Magnetic moments of La4Fe5As8 (Amm2)

The starting structure is that of La4Cu5As8 (Amm2), with Cu replaced by Fe.

VASP relaxed the atoms and the lattice in PBE, with PBE PAW potentials (Fe_pv, As, La), a 520 eV cutoff, Gaussian smearing of 0.1 eV and 5×5×5 k-points along the computed cell's own vectors. The spins are collinear and spin–orbit coupling is left out, so no moment has an orbital part. An atom's moment is the part within a sphere round it, so the atoms' moments needn't add up to the cell's. In a test, such moments on V to Ni lay typically 0.2 to 0.4 μB from measured ordered moments.

Computing times, on virtual CPUs of a shared server
Method | k-points | Work | Runs | Total CPU time
PBE (VASP) | 5×5×5 | 1 cell of 17 atoms, relaxed | 3 | 6.1 h
A total includes any relaxation, mostly from another method's geometry, and further runs for band edges, spin states, other properties or references, whose cells and meshes can differ.

The PBE formation energy is against the pure elements, each relaxed by the same method, and has no fitted corrections. In a test on known compounds, such values lay typically 0.05 eV per atom from measured enthalpies, and over 0.18 in one case of ten. It doesn't show whether the crystal is stable against other compounds.

The crystal is orthorhombic, Amm2 (No. 38), with a = 5.762 Å, b = 5.762 Å, c = 19.926 Å. These and the sites are of the conventional cell, and the computed one has 17 atoms.

Element | Site | Position | Spin moment in PBE (μB)
Fe | 8f | 0.2547, 0.2543, 0.2502 | 0.06
Fe | 2b | 1/2, 0, 0.5565 | 1.82
As | 2a | 0, 0, 0.1933 | 0.00
As | 2b | 1/2, 0, 0.6850 | −0.01
As | 2b | 1/2, 0, 0.3106 | 0.00
As | 2a | 0, 0, 0.8102 | 0.00
As | 8f | 0.2354, 0.2379, 0.0002 | 0.01
La | 2a | 0, 0, 0.3775 | 0.03
La | 2b | 1/2, 0, 0.8810 | 0.03
La | 2b | 1/2, 0, 0.1217 | 0.00
La | 2a | 0, 0, 0.6222 | 0.00

Property | Method and value
Net spin moment of the 17-atom cell | PBE gives 2.35 μB
Formation energy | PBE gives −0.725 eV/atom
Volume | PBE gives 19.46 Å³ per atom

In PBE the state given has parallel spins, and no gap or one of under 0.1 eV. Its spins started with sizes of 3 μB on Fe. The crystal was relaxed from a start with parallel spins. No other order was tried, so the true one is left open. The relaxation kept the symmetry of the atoms and their starting spins. Any distortions of under 0.02 Å were then averaged out.